Relaxed structures: VPtSSe3

In VPtSSe3, every Pt atom was replaced by Ti, Zr, Sn or W. Each began in the structure of VPtSSe3, and the atoms and the lattice relaxed within its symmetry.

VPtSSe3 (P3m1), spin-polarized, unstable to distortion according to a learned potential, relaxed in rev-vdW-DF2 (VASP):
{"group": "P3m1", "cell": {"a": 3.599, "c": 10.759}, "sites": [["Pt", "1a", 0, 0, 0.4996], ["S", "1b", "1/3", "2/3", 0.1228], ["Se", "1b", "1/3", "2/3", 0.6287], ["Se", "1c", "2/3", "1/3", 0.3694], ["Se", "1c", "2/3", "1/3", 0.8701], ["V", "1a", 0, 0, 0.0094]]}

VZrSSe3 (P3m1), spin-polarized, unstable to distortion according to a learned potential, relaxed in rev-vdW-DF2 (VASP):
{"group": "P3m1", "cell": {"a": 3.558, "c": 11.84}, "sites": [["S", "1b", "1/3", "2/3", 0.1161], ["Se", "1b", "1/3", "2/3", 0.6396], ["Se", "1c", "2/3", "1/3", 0.3537], ["Se", "1c", "2/3", "1/3", 0.8823], ["V", "1a", 0, 0, 0.0117], ["Zr", "1a", 0, 0, 0.4967]]}

VSnSSe3 (P3m1), spin-polarized, unstable to distortion according to a learned potential, relaxed in rev-vdW-DF2 (VASP):
{"group": "P3m1", "cell": {"a": 3.633, "c": 11.809}, "sites": [["S", "1b", "1/3", "2/3", 0.113], ["Se", "1b", "1/3", "2/3", 0.6395], ["Se", "1c", "2/3", "1/3", 0.355], ["Se", "1c", "2/3", "1/3", 0.8839], ["Sn", "1a", 0, 0, 0.497], ["V", "1a", 0, 0, 0.0117]]}

VWSSe3 (P3m1), spin-polarized, unstable to distortion according to a learned potential, relaxed in rev-vdW-DF2 (VASP):
{"group": "P3m1", "cell": {"a": 3.276, "c": 12.466}, "sites": [["S", "1b", "1/3", "2/3", 0.1243], ["Se", "1b", "1/3", "2/3", 0.6318], ["Se", "1c", "2/3", "1/3", 0.3551], ["Se", "1c", "2/3", "1/3", 0.8826], ["V", "1a", 0, 0, 0.0129], ["W", "1a", 0, 0, 0.4933]]}

VSnSSe3 (P3m1), held on the lattice of VPtSSe3, spin-polarized, relaxed in rev-vdW-DF2 (VASP):
{"group": "P3m1", "cell": {"a": 3.599, "c": 10.759}, "sites": [["S", "1b", "1/3", "2/3", 0.1204], ["Se", "1b", "1/3", "2/3", 0.6526], ["Se", "1c", "2/3", "1/3", 0.3441], ["Se", "1c", "2/3", "1/3", 0.8748], ["Sn", "1a", 0, 0, 0.4975], ["V", "1a", 0, 0, 0.0105]]}
